Relaxed structures: KScSeTe

In KScSeTe, every K atom was replaced by Li or Cs. Each began in the structure of KScSeTe, and the atoms and the lattice relaxed within its symmetry.

LiScSeTe (R3m), relaxed in PBEsol (Quantum ESPRESSO):
{"group": "R3m", "cell": {"a": 3.944, "c": 19.868}, "sites": [["Li", "3a", 0, 0, 0.0032], ["Sc", "3a", 0, 0, 0.4866], ["Se", "3a", 0, 0, 0.7459], ["Te", "3a", 0, 0, 0.2421]]}

CsScSeTe (R3m), relaxed in PBEsol (Quantum ESPRESSO):
{"group": "R3m", "cell": {"a": 4.123, "c": 25.314}, "sites": [["Cs", "3a", 0, 0, 0.0007], ["Sc", "3a", 0, 0, 0.5111], ["Se", "3a", 0, 0, 0.2322], ["Te", "3a", 0, 0, 0.7781]]}
